Relaxed structures: VNb2TaO8

In VNb2TaO8, one Nb atom in 4 was replaced by Sc or Fe. All runs used one cell of 24 atoms, in which the atoms and the lattice relaxed.

VNb2TaO8 (P2/m), spin-polarized, relaxed in r2SCAN:
{"group": "P2/m", "cell": {"a": 4.766, "b": 3.052, "c": 9.57, "beta": 90.33}, "sites": [["Nb", "2m", 0.0155, 0, 0.2335], ["O", "2m", 0.2948, 0, 0.0985], ["O", "2m", 0.3077, 0, 0.5967], ["O", "2n", 0.1988, 0.5, 0.3546], ["O", "2n", 0.2091, 0.5, 0.8454], ["Ta", "1h", 0.5, 0.5, 0.5], ["V", "1e", 0.5, 0.5, 0]]}

VNb2TaO8 (P2/m), spin-polarized, relaxed in PBEsol (doubtful):
{"group": "P2/m", "cell": {"a": 4.791, "b": 2.943, "c": 9.611, "beta": 90.27}, "sites": [["Nb", "2m", 0.012, 0, 0.7644], ["O", "2m", 0.2954, 0, 0.3987], ["O", "2m", 0.2991, 0, 0.9019], ["O", "2n", 0.2066, 0.5, 0.6463], ["O", "2n", 0.2127, 0.5, 0.146], ["Ta", "1h", 0.5, 0.5, 0.5], ["V", "1e", 0.5, 0.5, 0]]}

Sc substituting for Nb in VNb2TaO8 (P2/m), 1 in 4, spin-polarized, relaxed in r2SCAN:
24
Lattice="-4.7321 -3.0861 -0.0305 4.7321 -3.0861 0.0305 0.0609 3.0861 9.5356" pbc="T T T"
O -1.373 -3.086 0.888
O 3.341 -3.086 0.977
O 1.011 -4.661 1.505
O 1.011 -1.511 1.505
Nb -0.077 -3.086 2.197
Nb -0.071 0 2.23
O -0.913 -1.548 3.361
O 3.819 -1.538 3.392
O 1.502 -3.086 3.844
O 1.478 0 3.888
Ta 2.371 -1.552 4.805
Ta -2.361 -1.534 4.774
O -1.419 0 5.619
O -1.451 -3.086 5.663
O -3.732 -1.463 6.143
O 1 -1.623 6.174
Sc 0.118 0 7.256
Nb 0.063 -3.086 7.371
O -0.897 -1.609 8.051
O -0.897 1.609 8.051
O -3.273 0 8.578
O 1.507 0 8.681
V 2.382 -1.507 9.519
V 2.382 1.507 9.519

Sc substituting for Nb in VNb2TaO8 (P2/m), 1 in 4, spin-polarized, relaxed in HSE06:
24
Lattice="-4.7381 -3.0939 -0.0321 4.7381 -3.0939 0.0321 0.0642 3.0939 9.5191" pbc="T T T"
O -1.375 -3.094 0.919
O 3.356 -3.094 0.994
O 0.978 -4.708 1.516
O 0.978 -1.48 1.516
Nb -0.116 -3.094 2.233
Nb -0.048 0 2.197
O 3.828 -1.606 3.392
O -0.91 -1.488 3.36
O 1.497 -3.094 3.846
O 1.507 0 3.876
Ta 2.377 -1.559 4.795
Ta -2.361 -1.535 4.763
O -1.45 -3.094 5.633
O -1.441 0 5.617
O -3.737 -1.471 6.12
O 1.001 -1.623 6.153
Sc 0.132 0 7.252
Nb 0.079 -3.094 7.356
O -0.874 -1.628 8.02
O -0.874 1.628 8.02
O -3.274 0 8.53
O 1.509 0 8.676
V 2.395 -1.506 9.498
V 2.395 1.506 9.498

Fe substituting for Nb in VNb2TaO8 (P2/m), 1 in 4, spin-polarized, relaxed in r2SCAN:
24
Lattice="-4.7329 -3.054 -0.0099 4.7329 -3.054 0.0099 0.0197 3.054 9.4962" pbc="T T T"
O -1.417 -3.054 0.897
O 3.337 -3.054 0.976
O 0.996 -4.585 1.461
O 0.996 -1.523 1.461
Nb -0.083 -3.054 2.185
Nb -0.082 0 2.255
O -0.893 -1.568 3.34
O 3.84 -1.486 3.35
O 1.531 -3.054 3.787
O 1.487 0 3.84
Ta -2.394 -1.513 4.813
Ta 2.339 -1.541 4.823
O -1.398 0 5.614
O -1.444 -3.054 5.654
O 0.983 -1.616 6.123
O -3.75 -1.438 6.113
Fe 0.082 0 7.219
Nb 0.004 -3.054 7.353
O -0.977 -1.608 8.059
O -0.977 1.608 8.059
O -3.312 0 8.554
O 1.441 0 8.639
V 2.34 -1.48 9.443
V 2.34 1.48 9.443

Fe substituting for Nb in VNb2TaO8 (P2/m), 1 in 4, spin-polarized, relaxed in PBEsol:
24
Lattice="-4.7319 -2.9933 -0.0003 4.7319 -2.9933 0.0003 0.0005 2.9933 9.493" pbc="T T T"
O -1.436 -2.993 0.891
O 3.324 -2.993 0.942
O 0.996 -4.487 1.422
O 0.996 -1.499 1.422
Nb -0.11 -2.993 2.204
Nb -0.033 0 2.26
O -0.925 -1.506 3.34
O 3.806 -1.487 3.34
O 1.48 -2.993 3.776
O 1.459 0 3.808
Ta -2.403 -1.483 4.819
Ta 2.329 -1.511 4.82
O -1.429 -2.993 5.673
O -1.397 0 5.651
O 0.966 -1.564 6.135
O -3.766 -1.43 6.135
Fe 0.018 0 7.196
Nb 0.02 -2.993 7.349
O -0.983 -1.565 8.085
O -0.983 1.565 8.085
O -3.281 0 8.597
O 1.415 0 8.576
V 2.338 -1.404 9.441
V 2.338 1.404 9.441

Fe substituting for Nb in VNb2TaO8 (P2/m), 1 in 4, spin-polarized, relaxed in HSE06:
24
Lattice="-4.7233 -3.0688 -0.0172 4.7233 -3.0688 0.0172 0.0344 3.0688 9.4774" pbc="T T T"
O -1.422 -3.069 0.885
O 3.342 -3.069 0.997
O 0.982 -4.56 1.475
O 0.982 -1.578 1.475
Nb -0.084 -3.069 2.161
Nb -0.084 0 2.272
O -0.884 -1.636 3.324
O 3.84 -1.433 3.341
O 1.551 -3.069 3.77
O 1.469 0 3.842
Ta 2.341 -1.55 4.809
Ta -2.382 -1.519 4.792
O -1.459 -3.069 5.642
O -1.385 0 5.561
O 0.993 -1.657 6.106
O -3.731 -1.412 6.089
Fe 0.107 0 7.199
Nb 0.02 -3.069 7.351
O -0.956 -1.638 8.032
O -0.956 1.638 8.032
O -3.301 0 8.537
O 1.476 0 8.647
V 2.355 -1.478 9.443
V 2.355 1.478 9.443
